Relaxed structures: Mo6C5

Films of Mo6C5 with (110) faces were cut to different thicknesses. Each has the bulk's composition, and bare surfaces. The in-plane lattice was held at the bulk's, and all atoms relaxed.

The (110) surface of Mo6C5 (C2/m), 4.4 Å film, relaxed in PBEsol:
11
Lattice="5.2744 0.0008 0 -0.893 5.2441 0 0 0 16.6674" pbc="T T F"
Mo 0.919 2.189 6.753
C 1.751 3.958 6.815
Mo 3.451 0.497 7.436
C 4.361 2.53 7.431
Mo -0.114 4.49 8.061
C 1.744 1.193 8.334
Mo 2.709 3.14 8.606
Mo 0.036 1.889 9.232
C 3.507 5.101 9.237
Mo 2.568 0.197 9.914
C 0.844 3.672 9.853

The (110) surface of Mo6C5 (C2/m), 8.8 Å film, relaxed in PBEsol:
22
Lattice="5.2744 0.0008 0 -0.893 5.2441 0 0 0 21.0633" pbc="T T F"
Mo 0.891 2.114 6.826
C 1.804 3.915 6.821
Mo 3.436 0.456 7.479
C 4.357 2.456 7.45
Mo 0.07 4.326 8.107
C 1.679 1.189 8.368
Mo 2.771 3.073 8.643
C 3.508 5.036 9.058
Mo -0.131 1.798 9.574
C 0.89 3.771 9.814
Mo 2.676 0.56 10.2
Mo 4.299 4.212 10.863
C 0.81 1 11.249
Mo 1.831 2.973 11.489
C 2.573 4.98 12.005
Mo 4.204 1.699 12.42
C 0.021 3.582 12.695
Mo 1.63 0.445 12.956
C 2.617 2.315 13.613
Mo 3.539 4.315 13.584
C -0.104 0.856 14.243
Mo 0.809 2.656 14.238

The (110) surface of Mo6C5 (C2/m), 13.2 Å film, relaxed in PBEsol:
33
Lattice="5.2744 0.0008 0 -0.893 5.2441 0 0 0 25.4591" pbc="T T F"
Mo 0.881 2.134 6.866
C 1.798 3.928 6.874
Mo 3.418 0.467 7.535
C 4.346 2.459 7.484
Mo 0.053 4.318 8.178
C 1.664 1.185 8.396
Mo 2.752 3.067 8.722
C 3.51 5.037 9.084
Mo -0.107 1.792 9.592
C 0.907 3.761 9.851
Mo 2.673 0.529 10.246
Mo 4.286 4.25 10.916
C 0.851 0.976 11.294
Mo 1.789 2.961 11.566
C 2.593 4.904 12.009
Mo 4.313 1.653 12.343
C -0.044 3.578 12.73
Mo 1.767 0.26 13.117
C 2.594 2.253 13.45
Mo 3.398 4.196 13.893
C -0.045 0.936 14.165
Mo 0.901 2.907 14.543
Mo 3.408 1.383 15.213
C 4.28 3.395 15.608
Mo 0.913 0.12 15.867
C 1.677 2.12 16.375
Mo 2.436 4.09 16.737
C 4.417 0.728 17.063
Mo -0.14 2.837 17.281
Mo 2.662 1.446 17.924
C 0.841 4.698 17.975
C 3.389 3.229 18.585
Mo 4.306 5.023 18.593
